Relaxed structures: GaAs

The amount of Pt in GaAs was varied, by putting it in place of one Ga atom in cells of 72, 48 and 32 atoms. In each cell the atoms and the lattice relaxed.

GaAs (P63mc), relaxed in r2SCAN+SOC:
{"group": "P6_3mc", "cell": {"a": 3.993, "c": 6.587}, "sites": [["As", "2b", "1/3", "2/3", 0.3739], ["Ga", "2b", "1/3", "2/3", 0]]}

Pt substituting for Ga in GaAs (P63mc), 2.78% Pt, spin-polarized, relaxed in r2SCAN:
{"group": "P3m1", "cell": {"a": 11.962, "c": 13.208}, "sites": [["As", "1a", 0, 0, 0.1872], ["As", "1a", 0, 0, 0.6887], ["As", "1b", "1/3", "2/3", 0.186], ["As", "1b", "1/3", "2/3", 0.6865], ["As", "1c", "2/3", "1/3", 0.1866], ["As", "1c", "2/3", "1/3", 0.6868], ["As", "3d", 0.108, 0.216, 0.4353], ["As", "3d", 0.1111, 0.5556, 0.9361], ["As", "3d", 0.1113, 0.5557, 0.4367], ["As", "3d", 0.1114, 0.2229, 0.9386], ["As", "3d", 0.4442, 0.2221, 0.4369], ["As", "3d", 0.4444, 0.2222, 0.9363], ["As", "6e", 0.0003, 0.3326, 0.6866], ["As", "6e", 0.3339, 0.0003, 0.1866], ["Ga", "1a", 0, 0, 0.0009], ["Ga", "1b", "1/3", "2/3", 0.5], ["Ga", "1b", "1/3", "2/3", 0.9993], ["Ga", "1c", "2/3", "1/3", 0.5006], ["Ga", "1c", "2/3", "1/3", 0.9996], ["Ga", "3d", 0.1105, 0.221, 0.7524], ["Ga", "3d", 0.1108, 0.5554, 0.7493], ["Ga", "3d", 0.1115, 0.5557, 0.25], ["Ga", "3d", 0.1116, 0.2232, 0.2494], ["Ga", "3d", 0.4441, 0.222, 0.7495], ["Ga", "3d", 0.4447, 0.2223, 0.2502], ["Ga", "6e", 0.3312, 0, 0.5003], ["Ga", "6e", 0.334, 0.0003, 0], ["Pt", "1a", 0, 0, 0.5045]]}

Pt substituting for Ga in GaAs (P63mc), 2.78% Pt, spin-polarized, relaxed in PBEsol:
{"group": "P3m1", "cell": {"a": 11.946, "c": 13.174}, "sites": [["As", "1a", 0, 0, 0.1877], ["As", "1a", 0, 0, 0.6879], ["As", "1b", "1/3", "2/3", 0.186], ["As", "1b", "1/3", "2/3", 0.6865], ["As", "1c", "2/3", "1/3", 0.1865], ["As", "1c", "2/3", "1/3", 0.6868], ["As", "3d", 0.1075, 0.2149, 0.4356], ["As", "3d", 0.1111, 0.5556, 0.9359], ["As", "3d", 0.1113, 0.5556, 0.4368], ["As", "3d", 0.1114, 0.2228, 0.939], ["As", "3d", 0.444, 0.222, 0.437], ["As", "3d", 0.4444, 0.2222, 0.9363], ["As", "6e", 0.0004, 0.3324, 0.6866], ["As", "6e", 0.334, 0.0004, 0.1867], ["Ga", "1a", 0, 0, 0.0013], ["Ga", "1b", "1/3", "2/3", 0.4998], ["Ga", "1b", "1/3", "2/3", 0.9992], ["Ga", "1c", "2/3", "1/3", 0.5004], ["Ga", "1c", "2/3", "1/3", 0.9994], ["Ga", "3d", 0.1103, 0.2206, 0.7527], ["Ga", "3d", 0.1107, 0.5554, 0.749], ["Ga", "3d", 0.1115, 0.5558, 0.25], ["Ga", "3d", 0.1118, 0.2235, 0.2496], ["Ga", "3d", 0.444, 0.222, 0.7493], ["Ga", "3d", 0.4447, 0.2224, 0.2503], ["Ga", "6e", 0.0004, 0.3311, 0.5], ["Ga", "6e", 0.3342, 0.0004, 0], ["Pt", "1a", 0, 0, 0.5049]]}

Pt substituting for Ga in GaAs (P63mc), 4.17% Pt, spin-polarized, relaxed in r2SCAN:
{"group": "R3", "cell": {"a": 13.791, "c": 19.857}, "sites": [["As", "3a", 0, 0, 0.0418], ["As", "3a", 0, 0, 0.3722], ["As", "3a", 0, 0, 0.7102], ["As", "9b", 0.0003, 0.6669, 0.2092], ["As", "9b", 0.0015, 0.5003, 0.043], ["As", "9b", 0.0016, 0.1691, 0.2072], ["As", "9b", 0.1602, 0, 0.5443], ["As", "9b", 0.166, 0.4985, 0.5428], ["As", "9b", 0.1662, 0.8328, 0.7092], ["As", "9b", 0.1674, 0.3352, 0.042], ["Ga", "3a", 0, 0, 0.1658], ["Ga", "3a", 0, 0, 0.834], ["Ga", "9b", 0.0002, 0.5002, 0.4997], ["Ga", "9b", 0.0004, 0.6662, 0.0003], ["Ga", "9b", 0.0005, 0.1662, 0.3309], ["Ga", "9b", 0.0005, 0.1676, 0.0004], ["Ga", "9b", 0.0034, 0.5016, 0.1673], ["Ga", "9b", 0.1664, 0.4993, 0.3346], ["Ga", "9b", 0.1688, 0.8309, 0.1661], ["Pt", "3a", 0, 0, 0.4943]]}

Pt substituting for Ga in GaAs (P63mc), 4.17% Pt, spin-polarized, relaxed in PBEsol:
{"group": "R3", "cell": {"a": 13.771, "c": 19.807}, "sites": [["As", "3a", 0, 0, 0.0417], ["As", "3a", 0, 0, 0.3736], ["As", "3a", 0, 0, 0.7098], ["As", "9b", 0, 0.1598, 0.5439], ["As", "9b", 0.0005, 0.6669, 0.2092], ["As", "9b", 0.0016, 0.169, 0.2072], ["As", "9b", 0.0017, 0.5003, 0.043], ["As", "9b", 0.166, 0.4987, 0.5427], ["As", "9b", 0.1662, 0.8327, 0.7092], ["As", "9b", 0.1675, 0.3353, 0.042], ["Ga", "3a", 0, 0, 0.1658], ["Ga", "3a", 0, 0, 0.8337], ["Ga", "9b", 0.0001, 0.5003, 0.4998], ["Ga", "9b", 0.0005, 0.1657, 0.3309], ["Ga", "9b", 0.0005, 0.6661, 0.0003], ["Ga", "9b", 0.0006, 0.1677, 0.0003], ["Ga", "9b", 0.0033, 0.5013, 0.1674], ["Ga", "9b", 0.1661, 0.4989, 0.3343], ["Ga", "9b", 0.1689, 0.338, 0.1661], ["Pt", "3a", 0, 0, 0.4951]]}

Pt substituting for Ga in GaAs (P63mc), 6.25% Pt, relaxed in r2SCAN:
32
Lattice="-5.9399 -3.4294 -6.5906 6.0203 3.4758 -6.6876 4.0031 -6.8408 -6.6391" pbc="T T T"
As 2.045 -7.965 -17.419
Ga 2.086 -5.66 -16.581
As 5.978 -5.6 -14.208
As 4.084 -2.319 -14.208
As 2.153 -5.621 -14.103
Ga 2.08 -7.93 -13.261
Ga 0.117 -4.53 -13.261
Ga 8.005 -4.525 -13.294
Ga 2.104 -1.143 -13.291
Pt 4.099 -4.498 -13.174
As -1.95 -7.99 -10.776
As 2.04 -7.965 -10.8
As 3.962 -4.576 -10.757
As 0.066 -4.547 -10.8
As 2.049 -1.129 -10.825
As 6.009 -1.113 -10.829
Ga -1.935 -5.674 -9.973
Ga 0.046 -2.258 -9.958
Ga 2.08 1.181 -10.022
Ga 2.016 -5.7 -9.874
Ga 5.991 -5.672 -9.947
Ga 4.028 -2.271 -9.947
As 0.039 -2.274 -7.485
As 4.03 -2.228 -7.483
As 6.012 1.191 -7.533
As 2.005 -5.706 -7.427
As -3.913 -2.281 -7.435
Ga 2.003 -1.062 -6.652
Ga 0.008 -4.577 -6.607
Ga 4.013 -4.547 -6.641
As 1.988 -1.116 -4.186
Ga 0.009 -2.287 -3.319

Pt substituting for Ga in GaAs (P63mc), 6.25% Pt, relaxed in PBEsol:
32
Lattice="-5.9335 -3.4257 -6.5887 5.9943 3.4608 -6.6622 3.9907 -6.8418 -6.6255" pbc="T T T"
As 2.022 -7.975 -17.39
Ga 2.054 -5.673 -16.558
As 5.938 -5.619 -14.167
As 4.044 -2.337 -14.167
As 2.138 -5.625 -14.088
Ga 7.964 -4.546 -13.262
Ga 2.081 -1.15 -13.261
Ga 2.066 -7.929 -13.24
Ga 0.107 -4.536 -13.24
Pt 4.063 -4.514 -13.153
As -1.953 -7.987 -10.758
As 2.03 -7.961 -10.782
As 0.061 -4.55 -10.782
As 3.96 -4.573 -10.751
As 2.034 -1.139 -10.8
As 5.979 -1.125 -10.801
Ga -1.943 -5.672 -9.956
Ga 2.06 1.167 -9.992
Ga 2.012 -5.698 -9.858
Ga 5.968 -5.678 -9.914
Ga 0.034 -2.263 -9.939
Ga 4.007 -2.282 -9.914
As 0.03 -2.279 -7.472
As 4.015 -2.236 -7.458
As 5.986 1.179 -7.508
As 1.993 -5.709 -7.413
As -3.913 -2.278 -7.421
Ga -0.009 -4.579 -6.599
Ga 3.998 -4.551 -6.623
Ga 1.994 -1.07 -6.635
As 1.98 -1.116 -4.174
Ga 0.007 -2.287 -3.314

Pt substituting for Ga in GaAs (P63mc), 6.25% Pt, relaxed in r2SCAN+SOC:
32
Lattice="-5.9401 -3.4295 -6.5938 6.0152 3.4729 -6.6844 4.0012 -6.8435 -6.6391" pbc="T T T"
As 2.041 -7.97 -17.422
Ga 2.079 -5.665 -16.584
As 5.967 -5.606 -14.205
As 4.074 -2.327 -14.205
As 2.152 -5.623 -14.107
Ga 2.077 -7.932 -13.262
Ga 0.115 -4.533 -13.262
Ga 7.996 -4.531 -13.293
Ga 2.097 -1.145 -13.291
Pt 4.092 -4.503 -13.166
As -1.951 -7.992 -10.78
As 2.037 -7.969 -10.801
As 3.962 -4.577 -10.753
As 0.063 -4.549 -10.801
As 2.045 -1.131 -10.824
As 6.004 -1.116 -10.828
Ga -1.938 -5.678 -9.974
Ga 0.043 -2.26 -9.958
Ga 2.073 1.179 -10.019
Ga 2.012 -5.703 -9.876
Ga 5.991 -5.677 -9.944
Ga 4.024 -2.271 -9.944
As 0.036 -2.277 -7.485
As 4.027 -2.231 -7.482
As 6.005 1.189 -7.531
As 2.003 -5.709 -7.43
As -3.914 -2.28 -7.437
Ga 2.001 -1.066 -6.651
Ga 0.004 -4.58 -6.609
Ga 4.01 -4.55 -6.642
As 1.987 -1.118 -4.185
Ga 0.008 -2.287 -3.319
